Relaxed structures: Li2Au5

Films of Li2Au5 with (100) faces were cut to different thicknesses. Each has the bulk's composition, and bare surfaces. Indices refer to the conventional cell of the ordered crystal (C2/m). On the cubic axes of the simpler crystal in which Li and Au aren't told apart, (100) is of the type {221}. The in-plane lattice was held at the bulk's, and all atoms relaxed.

The (100) surface of Li2Au5 (C2/m), 4.7 Å film, relaxed in PBEsol (GPAW):
7
Lattice="2.7956 0 0 0 8.6248 0 0 0 16.9222" pbc="T T F"
Au 0 5.306 6.482
Li 1.398 7.608 7.095
Au 0 1.264 7.78
Au 1.398 3.841 8.461
Au 0 6.418 9.142
Li 1.398 0.075 9.828
Au 0 2.377 10.44

The (100) surface of Li2Au5 (C2/m), 9.4 Å film, relaxed in PBEsol (GPAW):
14
Lattice="2.7956 0 0 0 8.6248 0 0 0 21.6052" pbc="T T F"
Li 1.398 6.979 6.673
Au 0 4.717 6.973
Au 0 0.526 7.532
Au 1.398 2.79 8.498
Au 0 6.739 9.022
Li 1.398 0.314 9.842
Au 1.398 4.848 10.581
Au 0 2.364 11.024
Li 0 6.898 11.763
Au 1.398 0.473 12.584
Au 0 4.422 13.108
Au 1.398 6.686 14.073
Au 1.398 2.494 14.632
Li 0 0.233 14.932

The (100) surface of Li2Au5 (C2/m), 14.0 Å film, relaxed in PBEsol (GPAW):
21
Lattice="2.7956 0 0 0 8.6248 0 0 0 26.2881" pbc="T T F"
Au 0 5.289 6.577
Li 1.398 7.568 7.026
Au 0 1.152 7.758
Au 1.398 3.636 8.357
Au 0 6.439 9.199
Li 1.398 0.06 9.738
Au 0 2.327 10.457
Au 1.398 4.873 11.133
Li 0 7.13 11.839
Au 1.398 0.769 12.421
Au 0 3.37 13.144
Au 1.398 5.972 13.867
Li 0 8.235 14.449
Au 1.398 1.868 15.155
Au 0 4.414 15.831
Li 1.398 6.681 16.551
Au 0 0.301 17.089
Au 1.398 3.105 17.931
Au 0 5.589 18.53
Li 1.398 7.797 19.262
Au 0 1.452 19.711
